Crystal record: KRb3NiHgO4 (Amm2)

This crystal was derived from Rb2NiO2 (I4/mmm) by replacing 25% of the Rb by K in an ordered pattern, then replacing 50% of the Ni by Hg in an ordered pattern.

PBE: plane-wave DFT (our DFT code), gave the structure
HSE06: hybrid DFT (our DFT code), at the PBE geometry
PBE+U: plane-wave DFT (VASP; U = 6.4 eV on Ni d), at the PBE geometry

Computing times, on virtual CPUs of a shared Intel Xeon (Granite Rapids) server
Method | k-points | One run
PBE (our DFT code) | 4×4×4 | 2.1 min on 2 CPUs
PBE+U (VASP) | 4×4×4 | not given
HSE06 (our DFT code) | 2×2×2 | 5.4 min on 1 CPU
One run is the wall time to compute the 10-atom cell from scratch, at fixed geometry with those k-points, plus any analysis of its bands, orbitals and charges, which differs between methods.

Spin-orbit coupling is left out of the properties listed below, though the crystal holds Hg. Bulk KRb3NiHgO4 was computed with parallel spins. At its relaxed geometry under PBE, the lower of two antiparallel starts ends within 15 meV per magnetic atom, so the true order is left open.

Band gap (eV): PBE gives 1.32, HSE06 gives 3.77, PBE+U gives 2.24
Formation energy (eV/atom): PBE gives −1.096
Spin moment per atom (μB): PBE gives 0.20, HSE06 gives 0.20, PBE+U gives 0.20
Volume per atom (Å³): PBE gives 23.95

In PBE the valence edge is mainly O p; the conduction edge is mainly Ni d and O p. mBJ in the program VASP has no result, as it failed a test of convergence.

At 0 K, PBE finds no imaginary vibration at the zone centre.

data_KRb3NiHgO4
_symmetry_space_group_name_H-M 'Amm2'
_symmetry_Int_Tables_number 38
_cell_length_a 5.915
_cell_length_b 5.897
_cell_length_c 13.731
_cell_angle_alpha 90
_cell_angle_beta 90
_cell_angle_gamma 90
loop_
_atom_site_label
_atom_site_fract_x
_atom_site_fract_y
_atom_site_fract_z
O1 0 0 0.1417
O2 0.5 0 0.6266
O3 0 0 0.8524
O4 0.5 0 0.3792
Hg1 0 0 0.9973
Ni1 0.5 0 0.5028
K1 0 0 0.6589
Rb1 0.5 0 0.16
Rb2 0 0 0.3413
Rb3 0.5 0 0.8399